Relaxed structures: Ba2UZnO6

One point defect at a time was put into Ba2UZnO6: O vacancy; U-on-Zn antisite; U-on-Ba antisite. The perfect cell has 40 atoms. In each cell the atoms and the lattice relaxed.

Ba2UZnO6 (Fm-3m), relaxed in PBEsol+U:
{"group": "Fm-3m", "cell": {"a": 8.366}, "sites": [["Ba", "8c", 0.25, 0.25, 0.25], ["O", "24e", 0, 0, 0.2521], ["U", "4b", 0, 0, 0.5], ["Zn", "4a", 0, 0, 0]]}

A neutral O vacancy in Ba2UZnO6 (Fm-3m), 40-atom cell, spin-polarized, relaxed in PBEsol:
{"group": "P4mm", "cell": {"a": 8.366, "c": 8.319}, "sites": [["Ba", "4d", 0.2432, 0.2432, 0.2493], ["Ba", "4d", 0.2482, 0.2482, 0.7524], ["O", "1a", 0, 0, 0.2521], ["O", "1a", 0, 0, 0.7527], ["O", "1b", 0.5, 0.5, 0.7474], ["O", "2c", 0, 0.5, 0.2499], ["O", "2c", 0, 0.5, 0.7512], ["O", "4e", 0, 0.2489, 0.5038], ["O", "4e", 0, 0.2515, 0.0004], ["O", "4f", 0.2522, 0.5, 0.0095], ["O", "4f", 0.2554, 0.5, 0.4842], ["U", "1a", 0, 0, 0.5038], ["U", "1b", 0.5, 0.5, 0.4989], ["U", "2c", 0, 0.5, 0.0022], ["Zn", "1a", 0, 0, 0.0003], ["Zn", "1b", 0.5, 0.5, 0.9894], ["Zn", "2c", 0, 0.5, 0.4993]]}

A neutral O vacancy in Ba2UZnO6 (Fm-3m), 40-atom cell, spin-polarized, relaxed in PBEsol+U:
{"group": "P4mm", "cell": {"a": 8.435, "c": 8.291}, "sites": [["Ba", "4d", 0.2379, 0.2379, 0.2428], ["Ba", "4d", 0.2474, 0.2474, 0.7586], ["O", "1a", 0, 0, 0.2555], ["O", "1a", 0, 0, 0.7528], ["O", "1b", 0.5, 0.5, 0.737], ["O", "2c", 0, 0.5, 0.2592], ["O", "2c", 0, 0.5, 0.7444], ["O", "4e", 0, 0.2461, 0.5054], ["O", "4e", 0, 0.2483, 0.0022], ["O", "4f", 0.2567, 0.5, 0.0154], ["O", "4f", 0.2642, 0.5, 0.4789], ["U", "1a", 0, 0, 0.5064], ["U", "1b", 0.5, 0.5, 0.4863], ["U", "2c", 0, 0.5, 0.0042], ["Zn", "1a", 0, 0, 0], ["Zn", "1b", 0.5, 0.5, 0.98], ["Zn", "2c", 0, 0.5, 0.5007]]}

A neutral U-on-Zn antisite in Ba2UZnO6 (Fm-3m), 40-atom cell, spin-polarized, relaxed in PBEsol (doubtful: the result may have an error that comes from the set-up or the analysis):
{"group": "R-3", "cell": {"a": 11.99, "c": 14.552}, "sites": [["Ba", "6c", 0, 0, 0.2434], ["Ba", "18f", 0.0166, 0.5051, 0.7476], ["O", "18f", 0.0029, 0.7708, 0.7406], ["O", "18f", 0.0138, 0.7377, 0.2427], ["O", "18f", 0.0401, 0.8798, 0.4163], ["O", "18f", 0.0787, 0.1675, 0.9162], ["U", "3a", 0, 0, 0], ["U", "3b", 0, 0, 0.5], ["U", "9e", 0, 0.5, 0], ["Zn", "9d", 0, 0.5, 0.5]]}

A neutral U-on-Zn antisite in Ba2UZnO6 (Fm-3m), 40-atom cell, spin-polarized, relaxed in PBEsol+U (doubtful: the result may have an error that comes from the set-up or the analysis):
{"group": "R-3", "cell": {"a": 12.03, "c": 14.6}, "sites": [["Ba", "6c", 0, 0, 0.2449], ["Ba", "18f", 0.0151, 0.5034, 0.7484], ["O", "18f", 0.0055, 0.7741, 0.7414], ["O", "18f", 0.0121, 0.7352, 0.241], ["O", "18f", 0.0382, 0.878, 0.4162], ["O", "18f", 0.0748, 0.1629, 0.9185], ["U", "3a", 0, 0, 0], ["U", "3b", 0, 0, 0.5], ["U", "9e", 0, 0.5, 0], ["Zn", "9d", 0, 0.5, 0.5]]}

A neutral U-on-Ba antisite in Ba2UZnO6 (Fm-3m), 40-atom cell, spin-polarized, relaxed in PBEsol:
{"group": "R3", "cell": {"a": 11.858, "c": 14.39}, "sites": [["Ba", "3a", 0, 0, 0.2489], ["Ba", "9b", 0.0073, 0.506, 0.7487], ["Ba", "9b", 0.1718, 0.8243, 0.5828], ["O", "9b", 0.0002, 0.7689, 0.2544], ["O", "9b", 0.0068, 0.1912, 0.7408], ["O", "9b", 0.0107, 0.2834, 0.2476], ["O", "9b", 0.0537, 0.1706, 0.4195], ["O", "9b", 0.0615, 0.6754, 0.4212], ["O", "9b", 0.0745, 0.903, 0.9234], ["O", "9b", 0.149, 0.1106, 0.5952], ["O", "9b", 0.1689, 0.0694, 0.0854], ["U", "3a", 0, 0, 0.0009], ["U", "3a", 0, 0, 0.7007], ["U", "9b", 0.1667, 0.8316, 0.3352], ["Zn", "3a", 0, 0, 0.4844], ["Zn", "9b", 0.003, 0.5044, 0.5013]]}
